Relaxed structures: YCo4Ni8

One point defect at a time was put into YCo4Ni8: Co vacancy; Ni vacancy (10-fold site); Co-on-Ni antisite (10-fold site). The perfect cell has 26 atoms. Its lattice was held, and the atoms relaxed.

YCo4Ni8 (C2/m), spin-polarized, relaxed in PBEsol:
{"group": "C2/m", "cell": {"a": 9.333, "b": 8.131, "c": 4.581, "beta": 119.4}, "sites": [["Co", "4e", 0.25, 0.25, 0], ["Co", "4f", 0.25, 0.25, 0.5], ["Ni", "4g", 0, 0.3555, 0], ["Ni", "4h", 0, 0.2213, 0.5], ["Ni", "4i", 0.1445, 0.5, 0.6446], ["Ni", "4i", 0.2213, 0, 0.7213], ["Y", "2a", 0, 0, 0]]}

A neutral Co vacancy in YCo4Ni8 (C2/m), 26-atom cell, spin-polarized, relaxed in PBEsol:
25
Lattice="-4.0657 4.0657 2.2907 4.0657 4.0657 2.2907 4.0657 4.0655 -6.8718" pbc="T T T"
Ni 4.158 5.921 -4.662
Ni 2.3 4.055 -4.59
Ni 5.232 8.152 -4.531
Co 2.033 2.033 -3.436
Co 2.108 6.095 -3.443
Ni 1.875 8.181 -2.352
Ni 1.179 4.061 -2.285
Y 4.066 4.066 -2.291
Ni 0.021 6.33 -2.3
Ni 4.097 6.957 -2.313
Ni 4.117 9.299 -2.241
Co 2.073 10.173 -1.225
Co 1.993 2.024 -1.065
Co 2.033 6.098 -1.145
Y 0 0 0
Ni -0.051 2.898 -0.049
Ni -0.031 5.24 0.023
Ni 4.045 5.867 0.01
Ni 2.886 8.136 -0.005
Ni 2.19 4.016 0.061
Co -2.033 2.033 1.145
Co 1.958 6.102 1.153
Ni -1.167 4.045 2.241
Ni 1.765 8.142 2.299
Ni -0.093 6.276 2.372

A neutral Ni vacancy (10-fold site) in YCo4Ni8 (C2/m), 26-atom cell, spin-polarized, relaxed in PBEsol:
25
Lattice="-4.0657 4.0657 2.2907 4.0657 4.0657 2.2907 4.0657 4.0655 -6.8718" pbc="T T T"
Ni 2.264 4.066 -4.581
Ni 4.071 5.832 -4.588
Ni 2.877 8.122 -4.58
Ni 5.231 8.094 -4.572
Co 2.038 2.037 -3.433
Co 2.035 6.102 -3.435
Ni 1.165 4.103 -2.299
Ni 0.006 6.365 -2.284
Ni 4.06 6.949 -2.302
Ni 1.794 8.131 -2.29
Ni 4.06 9.314 -2.279
Y 4.047 4.063 -2.224
Co 2.043 2.096 -1.121
Co 2.039 6.045 -1.125
Co 2.035 10.16 -1.146
Ni -0.002 2.902 0.01
Ni -0.002 5.229 -0.01
Ni 4.087 5.992 0.007
Ni 2.877 8.141 0
Co -2.028 2.028 1.142
Co 2.039 2.086 1.125
Co 2.043 6.036 1.121
Y 4.047 4.069 2.224
Ni 0.021 6.205 2.284
Ni 1.81 8.131 2.291

A neutral Co-on-Ni antisite (10-fold site) in YCo4Ni8 (C2/m), 26-atom cell, spin-polarized, relaxed in PBEsol:
26
Lattice="-4.0657 4.0657 2.2907 4.0657 4.0657 2.2907 4.0657 4.0655 -6.8718" pbc="T T T"
Ni 2.266 4.066 -4.581
Ni 4.068 5.878 -4.582
Y 0.009 8.131 -4.568
Ni 2.894 8.139 -4.569
Co 2.033 6.098 -3.438
Co 6.099 6.099 -3.434
Co 6.091 10.165 -3.43
Ni 1.177 4.062 -2.269
Ni 0.002 6.319 -2.29
Ni 4.066 6.956 -2.288
Ni 1.812 8.131 -2.29
Ni 4.066 9.307 -2.293
Co 6.091 6.097 -1.15
Co 2.033 2.042 -1.141
Co 2.042 6.086 -1.145
Ni -0.016 2.884 -0.004
Co 2.21 4.066 0
Ni -0.016 5.247 0.004
Ni 4.071 5.841 0
Y 0.009 8.132 -0.013
Ni 2.894 8.124 -0.012
Co 2.042 2.045 1.145
Co 2.033 6.089 1.141
Ni 1.177 4.069 2.27
Ni 0.006 6.356 2.291
Ni 1.826 8.131 2.291
